Relaxed structures: CaZnIn4

Films of CaZnIn4 with (110) faces were cut to different thicknesses. Each has the bulk's composition, and bare surfaces. Indices refer to the conventional cell of the ordered crystal (Cmcm). The in-plane lattice was held at the bulk's, and all atoms relaxed.

CaZnIn4 (Cmcm), relaxed in PBEsol:
{"group": "Cmcm", "cell": {"a": 4.469, "b": 17.32, "c": 7.428}, "sites": [["Ca", "4c", 0, 0.379, 0.75], ["In", "4a", 0, 0, 0], ["In", "4c", 0, 0.4333, 0.25], ["In", "8f", 0, 0.1788, 0.5468], ["Zn", "4c", 0, 0.2711, 0.25]]}

The (110) surface of CaZnIn4 (Cmcm), 4.3 Å film, relaxed in r2SCAN:
12
Lattice="7.4845 0 0 0 9.0172 0 0 0 16.743" pbc="T T F"
In 5.613 8.433 6.764
In 0.442 4.359 7.196
In 3.3 4.359 7.196
Zn 5.613 5.74 7.234
Ca 1.871 7.581 7.205
In 0 1.119 8.372
In 3.742 1.119 8.372
Ca 5.613 3.674 9.538
Zn 1.871 5.516 9.509
In 4.184 6.897 9.547
In 7.043 6.897 9.547
In 1.871 2.823 9.979

The (110) surface of CaZnIn4 (Cmcm), 4.3 Å film, relaxed in PBEsol:
12
Lattice="7.4284 0 0 0 8.9442 0 0 0 16.743" pbc="T T F"
In 5.571 8.371 6.743
In 0.426 4.271 7.217
In 3.289 4.271 7.217
Ca 1.857 7.497 7.2
Zn 5.571 5.697 7.257
In 0 1.11 8.372
In 3.714 1.11 8.372
Ca 5.571 3.668 9.543
Zn 1.857 5.467 9.486
In 4.14 6.894 9.526
In 7.003 6.894 9.526
In 1.857 2.794 10

The (110) surface of CaZnIn4 (Cmcm), 8.6 Å film, relaxed in r2SCAN:
24
Lattice="7.4845 0 0 0 9.0172 0 0 0 21.0676" pbc="T T F"
In 5.613 8.479 6.569
Ca 1.871 7.399 6.927
Zn 5.613 5.762 7.105
In 0.388 4.193 7.274
In 3.354 4.193 7.274
In 0.214 1.188 8.128
In 3.529 1.188 8.128
In 4.119 7.103 9.232
In 7.108 7.103 9.232
Zn 1.871 5.531 9.428
Ca 5.613 3.68 9.835
In 1.871 2.838 10.361
In 5.613 0.52 10.707
Ca 1.871 8.695 11.232
Zn 5.613 6.844 11.639
In 0.376 5.272 11.836
In 3.366 5.272 11.836
In 3.956 2.17 12.94
In 7.271 2.17 12.94
In 4.13 8.182 13.793
In 7.097 8.182 13.793
Zn 1.871 6.613 13.963
Ca 5.613 4.976 14.14
In 1.871 3.896 14.499

The (110) surface of CaZnIn4 (Cmcm), 8.6 Å film, relaxed in PBEsol:
24
Lattice="7.4284 0 0 0 8.9442 0 0 0 21.0676" pbc="T T F"
In 5.571 8.404 6.609
Ca 1.857 7.333 6.956
Zn 5.571 5.702 7.115
In 0.379 4.139 7.324
In 3.336 4.139 7.324
In 0.199 1.164 8.181
In 3.515 1.164 8.181
In 4.081 7.039 9.234
In 7.061 7.039 9.234
Zn 1.857 5.474 9.44
Ca 5.571 3.673 9.856
In 1.857 2.802 10.377
In 5.571 0.529 10.69
Ca 1.857 8.602 11.212
Zn 5.571 6.801 11.627
In 0.367 5.236 11.834
In 3.347 5.236 11.834
In 3.913 2.167 12.886
In 7.23 2.167 12.886
In 4.093 8.136 13.743
In 7.05 8.136 13.743
Zn 1.857 6.573 13.953
Ca 5.571 4.942 14.112
In 1.857 3.87 14.459

The (110) surface of CaZnIn4 (Cmcm), 13.0 Å film, relaxed in r2SCAN:
36
Lattice="7.4845 0 0 0 9.0172 0 0 0 25.3922" pbc="T T F"
In 5.613 8.321 6.586
Ca 1.871 7.272 6.953
Zn 5.613 5.606 7.151
In 0.395 4.066 7.313
In 3.347 4.066 7.313
In 0.21 1.041 8.058
In 3.532 1.041 8.058
In 4.125 6.942 9.238
In 7.102 6.942 9.238
Zn 1.871 5.417 9.537
Ca 5.613 3.624 9.91
In 1.871 2.738 10.127
In 5.613 0.453 10.559
Ca 1.871 8.633 11.032
Zn 5.613 6.742 11.629
In 0.366 5.223 11.942
In 3.376 5.223 11.942
In 0 2.239 12.696
In 3.742 2.239 12.696
In 4.108 8.272 13.45
In 7.119 8.272 13.45
Zn 1.871 6.752 13.763
Ca 5.613 4.861 14.36
In 1.871 4.025 14.833
In 5.613 1.74 15.265
Ca 1.871 0.853 15.482
Zn 5.613 8.077 15.855
In 0.383 6.553 16.154
In 3.36 6.553 16.154
In 3.952 3.436 17.334
In 7.274 3.436 17.334
In 4.137 0.411 18.079
In 7.09 0.411 18.079
Zn 1.871 7.888 18.241
Ca 5.613 6.222 18.439
In 1.871 5.173 18.806

The (110) surface of CaZnIn4 (Cmcm), 13.0 Å film, relaxed in PBEsol:
36
Lattice="7.4284 0 0 0 8.9442 0 0 0 25.3922" pbc="T T F"
In 5.571 8.267 6.641
Ca 1.857 7.231 7
Zn 5.571 5.571 7.174
In 0.388 4.041 7.368
In 3.326 4.041 7.368
In 0.196 1.05 8.121
In 3.518 1.05 8.121
In 4.087 6.914 9.256
In 7.056 6.914 9.256
Zn 1.857 5.382 9.553
Ca 5.571 3.632 9.938
In 1.857 2.716 10.17
In 5.571 0.486 10.592
Ca 1.857 8.555 11.058
Zn 5.571 6.71 11.625
In 0.359 5.182 11.945
In 3.356 5.182 11.945
In 0 2.22 12.696
In 3.714 2.22 12.696
In 4.073 8.202 13.447
In 7.07 8.202 13.447
Zn 1.857 6.675 13.767
Ca 5.571 4.83 14.334
In 1.857 3.955 14.8
In 5.571 1.724 15.222
Ca 1.857 0.809 15.454
Zn 5.571 8.003 15.84
In 0.372 6.471 16.137
In 3.342 6.471 16.137
In 3.91 3.391 17.271
In 7.232 3.391 17.271
In 4.102 0.4 18.024
In 7.04 0.4 18.024
Zn 1.857 7.814 18.218
Ca 5.571 6.154 18.392
In 1.857 5.118 18.751
